Relaxed structures: Ga6Al2P7Sb

One point defect at a time was put into Ga6Al2P7Sb: P vacancy (site 5 of 7); Ga-on-P antisite (site 7 of 7). The perfect cell has 32 atoms. Its lattice was held, and the atoms relaxed.

A neutral P vacancy (site 5 of 7) in Ga6Al2P7Sb (P1), 32-atom cell, spin-polarized, relaxed in r2SCAN:
31
Lattice="0.0008 -7.8374 0 -8.5369 -1.9585 0.0024 -0.4463 -1.9593 -10.1787" pbc="T T T"
P -4.815 -9.783 -9.272
P -4.823 -5.892 -9.233
Al -3.464 -7.831 -9.011
Al -3.519 -3.926 -8.883
Sb -8.103 -3.91 -8.002
Sb -8.263 -7.843 -7.726
Al -6.533 -9.75 -7.635
Al -6.545 -5.919 -7.592
P -2.779 -7.828 -6.642
P -2.755 -3.939 -6.596
Ga -1.505 -1.956 -6.264
Ga -1.588 -5.9 -5.714
P -5.858 -9.806 -5.385
P -5.806 -5.873 -5.343
Ga -4.54 -7.882 -5.056
Ga -4.524 -3.876 -5.043
P -0.52 -1.966 -4.096
Ga -7.602 -9.922 -3.823
Ga -7.54 -5.687 -3.769
Ga -2.204 -5.875 -2.969
P -3.59 -7.842 -2.901
P -3.607 -3.924 -2.883
Ga -2.315 -1.973 -2.527
P -6.717 -5.868 -1.559
P -6.691 -1.969 -1.649
Ga -5.353 -7.83 -1.298
Ga -5.346 -3.925 -1.254
P -1.352 -5.874 -0.629
P -1.367 -1.961 -0.379
Ga -0.053 -7.819 -0.239
Ga -0.074 -3.939 -0.095

A neutral P vacancy (site 5 of 7) in Ga6Al2P7Sb (P1), 32-atom cell, spin-polarized, relaxed in PBEsol (doubtful):
31
Lattice="0.0005 -7.8176 0.0001 -8.5107 -1.9539 0.0056 -0.4412 -1.9542 -10.1574" pbc="T T T"
P -4.781 -9.765 -9.261
P -4.799 -5.883 -9.222
Al -3.43 -7.814 -8.989
Al -3.485 -3.927 -8.853
Sb -8.086 -3.894 -7.975
Sb -8.274 -7.83 -7.697
Al -6.475 -9.712 -7.614
Al -6.504 -5.916 -7.575
P -2.754 -7.818 -6.623
P -2.729 -3.961 -6.565
Ga -1.507 -1.972 -6.229
Ga -1.568 -5.922 -5.622
P -5.863 -9.784 -5.359
P -5.783 -5.87 -5.324
Ga -4.522 -7.88 -5.05
Ga -4.515 -3.866 -5.03
P -0.507 -1.944 -4.083
Ga -7.7 -9.72 -3.858
Ga -7.52 -5.672 -3.759
Ga -2.2 -5.869 -2.953
P -3.573 -7.832 -2.896
P -3.593 -3.918 -2.876
Ga -2.3 -1.976 -2.528
P -6.678 -1.958 -1.693
P -6.689 -5.857 -1.555
Ga -5.34 -7.824 -1.298
Ga -5.337 -3.902 -1.263
P -1.343 -5.865 -0.636
P -1.352 -1.956 -0.38
Ga -0.031 -7.801 -0.253
Ga -0.071 -3.932 -0.106

A neutral Ga-on-P antisite (site 7 of 7) in Ga6Al2P7Sb (P1), 32-atom cell, relaxed in r2SCAN:
32
Lattice="0.0008 -7.8374 0 -8.5369 -1.9585 0.0024 -0.4463 -1.9593 -10.1787" pbc="T T T"
P -4.855 -9.776 -9.317
P -4.861 -5.895 -9.302
Al -3.54 -3.919 -9.068
Al -3.535 -7.835 -8.933
Sb -8.151 -7.837 -7.915
Sb -8.151 -3.91 -7.933
Al -6.451 -9.802 -7.58
Al -6.474 -5.865 -7.586
Ga -2.778 -3.913 -6.772
P -2.814 -7.835 -6.632
Ga -1.523 -1.896 -6.165
Ga -1.527 -5.941 -6.135
P -5.789 -9.815 -5.326
P -5.809 -5.866 -5.332
Ga -4.534 -7.832 -5.012
Ga -4.454 -3.938 -4.933
P -0.465 -5.91 -4.053
P -0.452 -1.928 -4.091
Ga -7.688 -5.875 -3.853
Ga -7.623 -9.801 -3.793
P -3.601 -7.835 -2.853
P -3.592 -3.921 -2.782
Ga -2.274 -1.951 -2.581
Ga -2.282 -5.886 -2.522
P -6.745 -5.88 -1.675
P -6.691 -1.957 -1.621
Ga -5.404 -7.813 -1.297
Ga -5.421 -3.943 -1.268
P -1.335 -1.955 -0.462
P -1.35 -5.882 -0.374
Ga -0.032 -7.839 -0.196
Ga -0.041 -3.916 -0.192

A neutral Ga-on-P antisite (site 7 of 7) in Ga6Al2P7Sb (P1), 32-atom cell, relaxed in PBEsol:
32
Lattice="0.0005 -7.8176 0.0001 -8.5107 -1.9539 0.0056 -0.4412 -1.9542 -10.1574" pbc="T T T"
P -4.825 -9.753 -9.304
P -4.835 -5.879 -9.291
Al -3.519 -3.911 -9.051
Al -3.51 -7.814 -8.909
Sb -8.121 -7.824 -7.892
Sb -8.125 -3.893 -7.907
Al -6.409 -9.78 -7.562
Al -6.443 -5.849 -7.569
Ga -2.783 -3.906 -6.738
P -2.8 -7.816 -6.612
Ga -1.528 -1.909 -6.152
Ga -1.527 -5.914 -6.127
P -5.778 -9.786 -5.301
P -5.8 -5.85 -5.309
Ga -4.523 -7.809 -4.999
Ga -4.454 -3.926 -4.931
P -0.45 -1.925 -4.078
P -0.471 -5.894 -4.044
Ga -7.607 -9.773 -3.783
Ga -7.675 -5.865 -3.845
P -3.589 -7.814 -2.844
P -3.584 -3.909 -2.778
Ga -2.271 -1.947 -2.575
Ga -2.28 -5.868 -2.517
P -6.721 -5.867 -1.675
P -6.667 -1.952 -1.617
Ga -5.387 -7.794 -1.297
Ga -5.406 -3.934 -1.271
P -1.317 -1.95 -0.459
P -1.338 -5.866 -0.375
Ga -0.025 -7.817 -0.197
Ga -0.03 -3.909 -0.191
